Crystal record: TiRh2Zn (P4/mmm)

The starting structure is a calculated one from the Open Quantum Materials Database.

Method
r2SCAN: meta-GGA DFT (our DFT code), gave the structure
HSE06: hybrid DFT (our DFT code), relaxed for itself

Computing times, on virtual CPUs of a shared AMD EPYC server
Method | k-points | One run
r2SCAN (our DFT code) | 12×12×6 | 35 s on 1 CPU
r2SCAN+rVV10 (VASP) | 12×12×6 | not given
MS-PBEl (VASP) | 12×12×6 | not given
HSE06 (our DFT code) | 10×10×5 | 48 s on 2 CPUs
HSEsol (our DFT code) | 10×10×5 | 45 s on 2 CPUs
PBEsol+DMFT (w2dynamics) | 20×20×10 | not given
One run is the wall time to compute the 4-atom cell from scratch, at fixed geometry with those k-points, plus any analysis of its bands, orbitals and charges, which differs between methods. DMFT's k-points and times are for primitive cells, which can have fewer atoms, and one run covers its bands and all the iterations of its loop.

The plasma energy is the unscreened one, from the bands' slopes on the Fermi surface, which was sampled on a fine grid of its own, and not on the k-mesh. It is not the plasmon's energy, which is shifted by transitions between bands. Among metals that have been measured, Drude fits to optical data mostly come within 10% of such values for simple and noble metals. They are up to about 40% lower for transition metals and their compounds, and lower still for strongly correlated ones. The mean over directions is a root mean square, and can be far from the value in any one direction: here the values in the basal plane and along c differ by a factor of up to 2.4. The resistivity is only the part that phonons cause in a perfect, ordered crystal, by the Boltzmann equation with harmonic phonons and no thermal expansion. In tests, half of 74 compounds measured 1.1 to 2 times r2SCAN's value, or 1.2 to 2.1 times PBEsol's, in part from their defects. A quarter measured more, carbides often several times as much, and a few about a third less than was computed. The mean over directions is the inverse of the mean conductivity, and is near a polycrystal's value. HSE06 tends to make a metal's bands too wide and its moments too large, so a GGA is often nearer to measurement.

Structure
data_TiRh2Zn
_symmetry_space_group_name_H-M 'P4/mmm'
_symmetry_Int_Tables_number 123
_cell_length_a 3.072
_cell_length_b 3.072
_cell_length_c 5.908
_cell_angle_alpha 90
_cell_angle_beta 90
_cell_angle_gamma 90
loop_
_atom_site_label
_atom_site_fract_x
_atom_site_fract_y
_atom_site_fract_z
Ti1 0 0 0
Zn1 0 0 0.5
Rh1 0.5 0.5 0.248

Properties
Property | r2SCAN | HSE06
Formation energy (eV/atom) | −0.817 | −0.969
Volume per atom (Å³) | 13.94 | 13.91
Resistivity from phonons at 300 K (mean over directions), in μΩ cm | 18.39 | n/a
Drude plasma energy (mean over directions), in eV | 2.42 | n/a

It has no band gap in r2SCAN, and the states at the Fermi level are mainly Rh d and Ti d. It has none in HSE06 or HSEsol either. Dynamical mean-field theory (PBEsol+DMFT in w2dynamics; U = 4.5 eV and J = 0.67 eV on Rh d; U = 3.7 eV and J = 0.57 eV on Ti d) describes the paramagnet at 600 K. Such results depend on U and J. The paramagnet is a Fermi liquid. It has a mass enhancement of 1.1 and no large unscreened d moment.

Stability
At 0 K, r2SCAN finds no imaginary vibration in a supercell of 128 atoms.